MgCo2V2O8 (C2/m)

The starting structure is Materials Project mp-2219669.

VASP relaxed the atoms and the lattice in PBE+U, with PBE PAW potentials (O, Mg, V_pv, Co), a 520 eV cutoff, Gaussian smearing of 0.05 eV, U = 3.25 eV on V d, U = 3.32 eV on Co d and 5×5×5 k-points along the computed cell's own vectors. r2SCAN was run once at that geometry, with no U, from the same starting spins. The spins are collinear and spin–orbit coupling is left out, so no moment has an orbital part. An atom's moment is the part within a sphere round it, so the atoms' moments needn't add up to the cell's. In a test, such moments on V to Ni lay typically 0.2 to 0.4 μB from measured ordered moments. In a test, a search of spin orders like the one below ended with antiparallel spins for three in four known antiferromagnets, and with parallel ones for seven in eight ferromagnets.

Computing times, on virtual CPUs of a shared Intel Xeon server
Method | k-points | Work | Runs | Total CPU time
PBE+U (VASP) | 5×5×5 | 1 cell of 13 atoms, relaxed | 15 | 19 h
r2SCAN (VASP) | 5×5×5 | 1 cell of 13 atoms, fixed geometry | 1 | 58 min
A total includes any relaxation, mostly from another method's geometry, and further runs for band edges, spin states, other properties or references, whose cells and meshes can differ.

The PBE+U formation energy is against the pure elements, each relaxed by the same method but with no U on V or Co. It includes the fitted corrections of Wang et al. (2021) that the Materials Project uses: −0.687 eV for each O, −1.700 eV for each V and −1.638 eV for each Co. In a test on known compounds, such values lay typically 0.05 eV per atom from measured enthalpies, and over 0.18 in one case of ten. It doesn't show whether the crystal is stable against other compounds.

The crystal is monoclinic, C2/m (No. 12), with a = 10.011 Å, b = 6.029 Å, c = 5.846 Å, β = 123.0°. These and the sites are of the conventional cell, and the computed one has 13 atoms.

Element | Site | Position | Spin moment in PBE+U (μB) | Spin moment in r2SCAN (μB)
O | 8j | 0.0029, 0.2340, 0.7629 | 0.02 | 0.04
O | 4i | 0.7452, 0, 0.2518 | 0.04 | 0.07
O | 4i | 0.2360, 0, 0.2313 | 0.03 | 0.06
Mg | 2b | 0, 1/2, 0 | 0.00 | 0.00
V | 4i | 0.1227, 0, 0.8760 | 0.13 | 0.08
Co | 4f | 1/4, 1/4, 1/2 | 2.71 | 2.67

Property | Method and value
Net spin moment of the 13-atom cell | PBE+U gives 6.00 μB, r2SCAN gives 6.00 μB
Formation energy | PBE+U gives −2.180 eV/atom
Volume | PBE+U gives 11.38 Å³ per atom

In PBE+U the state given has parallel spins, and a gap at the computed k-points. Its spins started with sizes of 3 μB on V and 4 μB on Co. The crystal was first relaxed from a start with parallel spins, and two other patterns of signs were then tried at that geometry. The first state is the one given. The nearest other had antiparallel spins that cancel, and lay within 1 meV per atom of Co of it, above or below. So small a difference leaves the true order open. The same was done from low starting moments on Co, which ended 119 meV per atom higher, with up to 1.0 μB on Co. The relaxation kept the symmetry of the atoms and their starting spins. Any distortions of under 0.02 Å were then averaged out.